Relaxed structures: WMoS4

Biaxial strain was applied to WMoS4 in the (0001) plane. Positive strain is tensile. The atoms and the rest of the lattice relaxed, so that the only stress is the imposed one.

WMoS4 (P-6m2), -2.4% biaxial strain in the (0001) plane, relaxed in PBE+D3(BJ) (VASP):
{"group": "P-6m2", "cell": {"a": 3.075, "c": 12.2}, "sites": [["Mo", "1a", 0, 0, 0], ["S", "2g", 0, 0, 0.3685], ["S", "2h", "1/3", "2/3", 0.1304], ["W", "1d", "1/3", "2/3", 0.5]]}

WMoS4 (P-6m2), -1.2% biaxial strain in the (0001) plane, relaxed in PBE+D3(BJ) (VASP):
{"group": "P-6m2", "cell": {"a": 3.113, "c": 12.151}, "sites": [["Mo", "1a", 0, 0, 0], ["S", "2g", 0, 0, 0.3692], ["S", "2h", "1/3", "2/3", 0.1298], ["W", "1d", "1/3", "2/3", 0.5]]}

WMoS4 (P-6m2), +1.2% biaxial strain in the (0001) plane, relaxed in PBE+D3(BJ) (VASP):
{"group": "P-6m2", "cell": {"a": 3.189, "c": 12.053}, "sites": [["Mo", "1a", 0, 0, 0], ["S", "2g", 0, 0, 0.3704], ["S", "2h", "1/3", "2/3", 0.1287], ["W", "1d", "1/3", "2/3", 0.5]]}

WMoS4 (P-6m2), +2.4% biaxial strain in the (0001) plane, relaxed in PBE+D3(BJ) (VASP):
{"group": "P-6m2", "cell": {"a": 3.227, "c": 12.007}, "sites": [["Mo", "1a", 0, 0, 0], ["S", "2g", 0, 0, 0.371], ["S", "2h", "1/3", "2/3", 0.1282], ["W", "1d", "1/3", "2/3", 0.5]]}

WMoS4 (P-6m2), +2.4% biaxial strain in the (0001) plane, other dimensions held, relaxed in PBE+D3(BJ) (VASP):
{"group": "P-6m2", "cell": {"a": 3.227, "c": 12.101}, "sites": [["Mo", "1a", 0, 0, 0], ["S", "2g", 0, 0, 0.3719], ["S", "2h", "1/3", "2/3", 0.1273], ["W", "1d", "1/3", "2/3", 0.5]]}
